Relaxed structures: Hf2Mo2C3Si

The amount of Fe in Hf2Mo2C3Si was varied, by putting it in place of one Mo atom (site 3 of 4) in cells of 48 and 16 atoms. In each cell the atoms and the lattice relaxed.

Hf2Mo2C3Si (P3m1), relaxed in LAK (VASP):
{"group": "P3m1", "cell": {"a": 3.212, "c": 23.067}, "sites": [["C", "1a", 0, 0, 0.1177], ["C", "1a", 0, 0, 0.3866], ["C", "1b", "1/3", "2/3", 0.009], ["C", "1b", "1/3", "2/3", 0.4953], ["C", "1c", "2/3", "1/3", 0.6133], ["C", "1c", "2/3", "1/3", 0.8903], ["Hf", "1a", 0, 0, 0.5547], ["Hf", "1a", 0, 0, 0.9483], ["Hf", "1b", "1/3", "2/3", 0.3337], ["Hf", "1b", "1/3", "2/3", 0.8337], ["Mo", "1b", "1/3", "2/3", 0.1635], ["Mo", "1b", "1/3", "2/3", 0.6639], ["Mo", "1c", "2/3", "1/3", 0.0633], ["Mo", "1c", "2/3", "1/3", 0.44], ["Si", "1a", 0, 0, 0.744], ["Si", "1c", "2/3", "1/3", 0.2428]]}

Hf2Mo2C3Si (P3m1), relaxed in HISS+SOC (our DFT code):
{"group": "P3m1", "cell": {"a": 3.168, "c": 22.786}, "sites": [["C", "1a", 0, 0, 0.1184], ["C", "1a", 0, 0, 0.3873], ["C", "1b", "1/3", "2/3", 0.0109], ["C", "1b", "1/3", "2/3", 0.4939], ["C", "1c", "2/3", "1/3", 0.6132], ["C", "1c", "2/3", "1/3", 0.891], ["Hf", "1a", 0, 0, 0.554], ["Hf", "1a", 0, 0, 0.9492], ["Hf", "1b", "1/3", "2/3", 0.3337], ["Hf", "1b", "1/3", "2/3", 0.8339], ["Mo", "1b", "1/3", "2/3", 0.1616], ["Mo", "1b", "1/3", "2/3", 0.663], ["Mo", "1c", "2/3", "1/3", 0.0653], ["Mo", "1c", "2/3", "1/3", 0.4395], ["Si", "1a", 0, 0, 0.7434], ["Si", "1c", "2/3", "1/3", 0.2418]]}

Fe substituting for Mo (site 3 of 4) in Hf2Mo2C3Si (P3m1), 8.33% Fe, relaxed in r2SCAN (our DFT code):
{"group": "P31m", "cell": {"a": 5.518, "c": 22.813}, "sites": [["C", "1a", 0, 0, 0.0124], ["C", "1a", 0, 0, 0.4934], ["C", "2b", "1/3", "2/3", 0.0122], ["C", "2b", "1/3", "2/3", 0.4939], ["C", "3c", 0, 0.3332, 0.6131], ["C", "3c", 0, 0.3334, 0.8919], ["C", "3c", 0, 0.6602, 0.3848], ["C", "3c", 0, 0.6774, 0.123], ["Fe", "1a", 0, 0, 0.152], ["Hf", "1a", 0, 0, 0.3365], ["Hf", "1a", 0, 0, 0.8349], ["Hf", "2b", "1/3", "2/3", 0.3278], ["Hf", "2b", "1/3", "2/3", 0.8349], ["Hf", "3c", 0, 0.6662, 0.9504], ["Hf", "3c", 0, 0.6677, 0.5537], ["Mo", "1a", 0, 0, 0.6637], ["Mo", "2b", "1/3", "2/3", 0.163], ["Mo", "2b", "1/3", "2/3", 0.6635], ["Mo", "3c", 0, 0.3321, 0.0658], ["Mo", "3c", 0, 0.3451, 0.4386], ["Si", "3c", 0, 0.2799, 0.2399], ["Si", "3c", 0, 0.667, 0.7444]]}

Fe substituting for Mo (site 3 of 4) in Hf2Mo2C3Si (P3m1), 8.33% Fe, relaxed in PBEsol (our DFT code):
{"group": "P31m", "cell": {"a": 5.473, "c": 22.753}, "sites": [["C", "1a", 0, 0, 0.0124], ["C", "1a", 0, 0, 0.4932], ["C", "2b", "1/3", "2/3", 0.0123], ["C", "2b", "1/3", "2/3", 0.4936], ["C", "3c", 0, 0.3332, 0.613], ["C", "3c", 0, 0.3334, 0.892], ["C", "3c", 0, 0.6611, 0.3854], ["C", "3c", 0, 0.6767, 0.1224], ["Fe", "1a", 0, 0, 0.1519], ["Hf", "1a", 0, 0, 0.3361], ["Hf", "1a", 0, 0, 0.8354], ["Hf", "2b", "1/3", "2/3", 0.3287], ["Hf", "2b", "1/3", "2/3", 0.8354], ["Hf", "3c", 0, 0.6663, 0.9505], ["Hf", "3c", 0, 0.6672, 0.5535], ["Mo", "1a", 0, 0, 0.663], ["Mo", "2b", "1/3", "2/3", 0.1632], ["Mo", "2b", "1/3", "2/3", 0.6629], ["Mo", "3c", 0, 0.3321, 0.0655], ["Mo", "3c", 0, 0.3407, 0.4386], ["Si", "3c", 0, 0.2836, 0.2397], ["Si", "3c", 0, 0.667, 0.7445]]}

Fe substituting for Mo (site 3 of 4) in Hf2Mo2C3Si (P3m1), 8.33% Fe, relaxed in HSE06 (our DFT code):
{"group": "P31m", "cell": {"a": 5.495, "c": 22.779}, "sites": [["C", "1a", 0, 0, 0.0136], ["C", "1a", 0, 0, 0.4924], ["C", "2b", "1/3", "2/3", 0.013], ["C", "2b", "1/3", "2/3", 0.4934], ["C", "3c", 0, 0.3332, 0.6131], ["C", "3c", 0, 0.3333, 0.8922], ["C", "3c", 0, 0.6616, 0.3855], ["C", "3c", 0, 0.6787, 0.1233], ["Fe", "1a", 0, 0, 0.1512], ["Hf", "1a", 0, 0, 0.3366], ["Hf", "1a", 0, 0, 0.8349], ["Hf", "2b", "1/3", "2/3", 0.3284], ["Hf", "2b", "1/3", "2/3", 0.835], ["Hf", "3c", 0, 0.6666, 0.9506], ["Hf", "3c", 0, 0.6679, 0.5534], ["Mo", "1a", 0, 0, 0.6632], ["Mo", "2b", "1/3", "2/3", 0.1615], ["Mo", "2b", "1/3", "2/3", 0.663], ["Mo", "3c", 0, 0.3364, 0.0666], ["Mo", "3c", 0, 0.3471, 0.4384], ["Si", "3c", 0, 0.2845, 0.2397], ["Si", "3c", 0, 0.6669, 0.7438]]}

Fe substituting for Mo (site 3 of 4) in Hf2Mo2C3Si (P3m1), 25% Fe, relaxed in r2SCAN (our DFT code):
16
Lattice="3.1956 0 0 -1.5978 2.7674 0 0 0 22.1205" pbc="T T T"
C 0 1.845 0.437
Mo 1.598 0.922 1.591
C 0 0 3.072
Fe 0 1.845 3.556
Si 1.598 0.922 5.029
Hf 0 1.845 7.1
C 0 0 8.331
Mo 1.598 0.922 9.539
C 0 1.845 10.799
Hf 0 0 12.172
C 1.598 0.922 13.52
Mo 0 1.845 14.667
Si 0 0 16.497
Hf 0 1.845 18.563
C 1.598 0.922 19.819
Hf 0 0 21.213

Fe substituting for Mo (site 3 of 4) in Hf2Mo2C3Si (P3m1), 25% Fe, relaxed in PBEsol (our DFT code):
16
Lattice="3.1708 0 0 -1.5854 2.746 0 0 0 22.0632" pbc="T T T"
C 0 1.831 0.439
Mo 1.585 0.915 1.582
C 0 0 3.056
Fe 0 1.831 3.538
Si 1.585 0.915 5.02
Hf 0 1.831 7.091
C 0 0 8.322
Mo 1.585 0.915 9.518
C 0 1.831 10.766
Hf 0 0 12.135
C 1.585 0.915 13.481
Mo 0 1.831 14.613
Si 0 0 16.457
Hf 0 1.831 18.525
C 1.585 0.915 19.774
Hf 0 0 21.158

Fe substituting for Mo (site 3 of 4) in Hf2Mo2C3Si (P3m1), 25% Fe, relaxed in LAK (VASP):
16
Lattice="3.2152 0 0 -1.6076 2.7845 0 0 0 22.2931" pbc="T T T"
C 0 1.856 0.418
Mo 1.608 0.928 1.596
C 0 0 3.065
Fe 0 1.856 3.589
Si 1.608 0.928 5.087
Hf 0 1.856 7.167
C 0 0 8.4
Mo 1.608 0.928 9.623
C 0 1.856 10.901
Hf 0 0 12.269
C 1.608 0.928 13.62
Mo 0 1.856 14.787
Si 0 0 16.63
Hf 0 1.856 18.707
C 1.608 0.928 19.971
Hf 0 0 21.369

Fe substituting for Mo (site 3 of 4) in Hf2Mo2C3Si (P3m1), 25% Fe, relaxed in HSE06 (our DFT code):
16
Lattice="3.188 0 0 -1.594 2.7609 0 0 0 21.9529" pbc="T T T"
C 0 1.841 0.483
Mo 1.594 0.92 1.619
C 0 0 3.105
Fe 0 1.841 3.534
Si 1.594 0.92 4.929
Hf 0 1.841 7.009
C 0 0 8.242
Mo 1.594 0.92 9.43
C 0 1.841 10.679
Hf 0 0 12.059
C 1.594 0.92 13.405
Mo 0 1.841 14.541
Si 0 0 16.369
Hf 0 1.841 18.446
C 1.594 0.92 19.696
Hf 0 0 21.101

Fe substituting for Mo (site 3 of 4) in Hf2Mo2C3Si (P3m1), 25% Fe, relaxed in HISS+SOC (our DFT code):
16
Lattice="3.179 0 0 -1.5895 2.7531 0 0 0 21.8136" pbc="T T T"
C 0 1.835 0.493
Mo 1.59 0.918 1.631
C 0 0 3.112
Fe 0 1.835 3.517
Si 1.59 0.918 4.87
Hf 0 1.835 6.945
C 0 0 8.171
Mo 1.59 0.918 9.357
C 0 1.835 10.6
Hf 0 0 11.978
C 1.59 0.918 13.314
Mo 0 1.835 14.451
Si 0 0 16.267
Hf 0 1.835 18.334
C 1.59 0.918 19.579
Hf 0 0 20.984
